Computed properties of MgGa2O3Se (P1)

This crystal was modelled from CdGa2S3Se (P1) by replacing Cd by Mg, then replacing S by O.

The geometry is from r2SCAN (our DFT code, 500 eV cutoff). Single-point runs followed with the hybrid HSE06 (our DFT code). Values from PBEsol (our DFT code) and the machine-learned potential SevenNet-l3i5 follow a separate relaxation.

Computing times, on virtual CPUs of a shared Intel Xeon server
Method | k-points | One run
r2SCAN (our DFT code) | 6×6×6 | 2.8 min on 2 CPUs
PBEsol (our DFT code) | 6×6×6 | 2.4 min on 1 CPU
MS-PBEl (VASP) | 6×6×6 | not given
HSE06 (our DFT code) | 3×3×3 | 2.6 min on 1 CPU
SevenNet-l3i5 | n/a | under 1 s on 1 CPU
One run is the wall time to compute the 7-atom cell from scratch, at fixed geometry with those k-points, plus any analysis of its bands, orbitals and charges, which differs between methods.

The crystal is triclinic (P1). Its primitive cell in POSCAR format:
MgGa2O3Se
1.0
4.679 -0.1565 0.1184
-0.2352 5.1361 0.1898
-2.0823 -2.2331 4.3576
O Ga Se Mg
3 2 1 1
Direct
0.1927 0.6916 0.81
0.3025 0.4117 0.225
0.8611 0.7845 0.2231
0.2063 0.7168 0.4786
0.4736 0.5145 0.999
0.6127 0.1366 0.6737
0.0571 0.006 0.0618

Mg has 3 O at 1.99 to 2.00 and 1 Se at 2.69 Å; Ga has 3 O at 1.84 to 1.87 and 1 Se at 2.38 to 2.39 Å.

Band gap (eV): r2SCAN gives 2.65, HSE06 gives 3.39, PBEsol gives 2.01
Formation energy (eV/atom): r2SCAN gives −1.893, PBEsol gives −1.734, SevenNet-l3i5 gives −1.689
Volume per atom (Å³): r2SCAN gives 15.42, PBEsol gives 15.36, SevenNet-l3i5 gives 16.06
Mean static permittivity: r2SCAN gives 8.2, PBEsol gives 9.0
Bulk modulus (GPa): PBEsol gives 76, SevenNet-l3i5 gives 70
Harmonic-mean electron mass (m_e): r2SCAN gives 0.269, PBEsol gives 0.241
Long-wavelength refractive index: r2SCAN gives 1.99, PBEsol gives 2.10

In r2SCAN the gap is indirect; the valence edge is mainly Se p and O p; the conduction edge is mainly Ga s and Mg s.

At 0 K, r2SCAN finds no imaginary vibration at the zone centre.